Crystal record: MgPtH4 (Immm)

This crystal was derived from CaPtH4 (Immm) by replacing Ca by Mg.

r2SCAN: meta-GGA DFT (VASP), gave the structure
PBEsol: plane-wave DFT (Quantum ESPRESSO), relaxed for itself
SevenNet-0: machine-learned potential, relaxed for itself
OFR2: meta-GGA DFT (VASP), relaxed for itself

Computing times, on virtual CPUs of a shared Intel Xeon server
Method | k-points | One run
r2SCAN (VASP) | 11×11×11 | not given
r2SCAN (GPAW) | 11×11×11 | 3 min on 8 CPUs
PBEsol (Quantum ESPRESSO) | 11×11×11 | not given
MS2 (VASP) | 11×11×11 | not given
OFR2 (VASP) | 11×11×11 | not given
HSE06 (VASP) | 10×10×10 | not given
SevenNet-0 | n/a | under 1 s on 1 CPU
One run is the wall time to compute the 6-atom cell from scratch, at fixed geometry with those k-points, plus any analysis of its bands, orbitals and charges, which differs between methods. HSE06 (VASP) takes its exact exchange from every second k-point along each axis.

The cell's proportions changed by 60% as it relaxed. OFR2 is an orbital-free form of r2SCAN, made for metals, which takes the density's Laplacian in place of the kinetic energy density. The density of states is a broadened average over interpolated bands, and can be 20% or more from the value at the Fermi level itself.

The crystal is orthorhombic (Immm). Its primitive cell in fractional coordinates:
a, b, c = 5.2, 5.2, 5.2 Å; α, β, γ = 146.4°, 128.48°, 62.92°
H 0.6096 0.3641 0.2455
H 0.3904 0.6359 0.7545
H 0.1186 0.3641 0.7545
H 0.8814 0.6359 0.2455
Mg 0 0 0
Pt 0.5 0.5 0

Property | r2SCAN | PBEsol | SevenNet-0 | OFR2
Formation energy (eV/atom) | −0.295 | −0.295 | −0.275 | −0.265
Volume per atom (Å³) | 10.05 | 9.49 | 11.33 | 9.75
Bulk modulus (GPa) | n/a | 42 | 35 | n/a
Density of states at E_F (states/eV per atom) | 0.01 | 0.01 | n/a | 0.01
Shear modulus (GPa) | n/a | 24 | 14 | n/a
Debye temperature from elasticity (K) | n/a | 302 | 235 | n/a
Highest phonon at Γ (cm⁻¹) | n/a | 2089 | 2378 | n/a

It has no band gap in r2SCAN. It has none in HSE06 either.

At 0 K, PBEsol finds no imaginary vibration at the zone centre, though SevenNet-0 finds it unstable, with imaginary vibration in a supercell of 48 atoms (down to 27i cm⁻¹).